Relaxed structures: NbB2

Films of NbB2 with (11-20) faces were cut to different thicknesses. Each has the bulk's composition, and bare surfaces. The in-plane lattice was held at the bulk's, and all atoms relaxed.

The (11-20) surface of NbB2 (P6/mmm), 6.2 Å film, relaxed in PBEsol (VASP):
12
Lattice="3.2854 0 0 0 5.3628 0 0 0 17.6399" pbc="T T F"
B 1.643 0.865 6.502
B 1.643 4.498 6.502
Nb 0 2.681 6.571
Nb 0 0 8.012
B 1.643 1.783 8.03
B 1.643 3.579 8.03
B 1.643 0.898 9.61
Nb 0 2.681 9.628
B 1.643 4.465 9.61
Nb 0 0 11.069
B 1.643 1.817 11.138
B 1.643 3.546 11.138

The (11-20) surface of NbB2 (P6/mmm), 7.7 Å film, relaxed in PBEsol (VASP):
15
Lattice="3.2854 0 0 0 5.3628 0 0 0 19.1865" pbc="T T F"
B 1.643 0.862 6.503
B 1.643 4.501 6.503
Nb 0 2.681 6.574
Nb 0 0 8.033
B 1.643 1.789 8.023
B 1.643 3.574 8.023
B 1.643 0.893 9.593
Nb 0 2.681 9.593
B 1.643 4.469 9.593
Nb 0 0 11.154
B 1.643 1.789 11.164
B 1.643 3.574 11.164
Nb 0 2.681 12.613
B 1.643 0.862 12.684
B 1.643 4.501 12.684

The (11-20) surface of NbB2 (P6/mmm), 9.3 Å film, relaxed in PBEsol (VASP):
18
Lattice="3.2854 0 0 0 5.3628 0 0 0 20.7332" pbc="T T F"
B 1.643 0.865 6.505
B 1.643 4.498 6.505
Nb 0 2.681 6.586
Nb 0 0 8.02
B 1.643 1.786 8.026
B 1.643 3.577 8.026
B 1.643 0.896 9.59
Nb 0 2.681 9.598
B 1.643 4.467 9.59
Nb 0 0 11.135
B 1.643 1.785 11.143
B 1.643 3.577 11.143
B 1.643 0.895 12.708
Nb 0 2.681 12.714
B 1.643 4.467 12.708
Nb 0 0 14.147
B 1.643 1.816 14.228
B 1.643 3.546 14.228

The (11-20) surface of NbB2 (P6/mmm), 10.8 Å film, relaxed in PBEsol (VASP):
21
Lattice="3.2854 0 0 0 5.3628 0 0 0 22.2798" pbc="T T F"
B 1.643 0.866 6.502
B 1.643 4.496 6.502
Nb 0 2.681 6.588
Nb 0 0 8.019
B 1.643 1.785 8.026
B 1.643 3.578 8.026
B 1.643 0.895 9.588
Nb 0 2.681 9.587
B 1.643 4.468 9.588
Nb 0 0 11.14
B 1.643 1.784 11.14
B 1.643 3.579 11.14
B 1.643 0.895 12.692
Nb 0 2.681 12.693
B 1.643 4.468 12.692
Nb 0 0 14.261
B 1.643 1.785 14.254
B 1.643 3.578 14.254
Nb 0 2.681 15.692
B 1.643 0.866 15.777
B 1.643 4.496 15.777
